Relaxed structures: YSc2InN4

Films of YSc2InN4 with (010) faces were cut to different thicknesses. Each has the bulk's composition, and bare surfaces. Indices refer to the conventional cell of the ordered crystal (C2/m). On the hexagonal axes of the simpler crystal in which Y and In aren't told apart, (010) is of the type {11-20}. The in-plane lattice was held at the bulk's, and all atoms relaxed.

The (010) surface of YSc2InN4 (C2/m), 4.9 Å film, relaxed in PBEsol (VASP):
24
Lattice="5.6206 0.0002 0 -1.789 10.7026 0 0 0 16.2771" pbc="T T F"
In 0 0 6.455
Y 1.916 5.351 6.507
N 2.019 1.548 6.612
N -0.049 3.949 6.583
N 3.881 6.754 6.583
N 1.813 9.154 6.612
Sc 3.832 2.661 6.658
Sc -0.001 8.042 6.658
Y 2.81 0 8.139
N 4.709 1.435 8.139
Sc 0.96 2.681 8.139
N 2.756 3.999 8.139
In -0.895 5.351 8.139
N 1.076 6.704 8.139
Sc 2.871 8.022 8.139
N -0.877 9.268 8.139
Sc 3.832 2.661 9.619
Sc -0.001 8.042 9.619
N 2.019 1.548 9.665
N -0.049 3.949 9.695
N 3.881 6.754 9.695
N 1.813 9.154 9.665
In 0 0 9.822
Y 1.916 5.351 9.771

The (010) surface of YSc2InN4 (C2/m), 6.6 Å film, relaxed in PBEsol (VASP):
32
Lattice="5.6206 0.0002 0 -1.789 10.7026 0 0 0 17.9157" pbc="T T F"
Y 1.916 5.351 6.38
N -0.063 3.867 6.511
N 3.895 6.836 6.511
In 0 0 6.717
N 1.873 1.392 6.657
Sc 3.748 2.63 6.701
Sc 0.084 8.073 6.701
N 1.958 9.311 6.657
In -0.895 5.351 7.842
N 2.738 3.988 7.899
N 1.094 6.714 7.899
Sc 0.883 2.711 7.952
Sc 2.949 7.991 7.952
N 4.661 1.458 8.128
N -0.83 9.245 8.128
Y 2.81 0 8.164
N 0.065 3.893 9.787
Y 1.916 5.351 9.752
N 3.767 6.809 9.787
N 1.988 1.363 10.017
Sc 3.843 2.64 9.964
Sc -0.012 8.063 9.964
N 1.843 9.34 10.017
In 0 0 10.074
Sc 0.978 2.722 11.215
In -0.895 5.351 11.199
Sc 2.854 7.981 11.215
N 2.853 3.959 11.258
N 0.979 6.743 11.258
N 4.789 1.484 11.404
N -0.958 9.218 11.404
Y 2.81 0 11.536

The (010) surface of YSc2InN4 (C2/m), 8.2 Å film, relaxed in PBEsol (VASP):
40
Lattice="5.6206 0.0002 0 -1.789 10.7026 0 0 0 19.5542" pbc="T T F"
In 0 0 6.519
Y 1.916 5.351 6.488
N 1.707 1.339 6.585
N -0.077 3.92 6.588
N 3.909 6.783 6.588
N 2.125 9.364 6.585
Sc 3.859 2.726 6.68
Sc -0.028 7.977 6.68
Y 2.81 0 8.05
N 2.72 3.941 8.024
N 1.112 6.761 8.024
N 4.598 1.515 8.144
Sc 0.905 2.649 8.069
In -0.895 5.351 8.065
Sc 2.927 8.053 8.069
N -0.767 9.187 8.144
In 0 0 9.777
N 1.817 1.395 9.777
Sc 3.773 2.68 9.777
N -0.053 3.976 9.777
Y 1.916 5.351 9.777
N 3.884 6.727 9.777
Sc 0.059 8.023 9.777
N 2.015 9.308 9.777
N 4.598 1.515 11.41
N -0.767 9.187 11.41
Y 2.81 0 11.504
Sc 0.905 2.649 11.486
N 2.72 3.941 11.531
In -0.895 5.351 11.489
N 1.112 6.761 11.531
Sc 2.927 8.053 11.486
Sc 3.859 2.726 12.874
Sc -0.028 7.977 12.874
In 0 0 13.035
N 1.707 1.339 12.97
N -0.077 3.92 12.966
N 3.909 6.783 12.966
N 2.125 9.364 12.97
Y 1.916 5.351 13.066
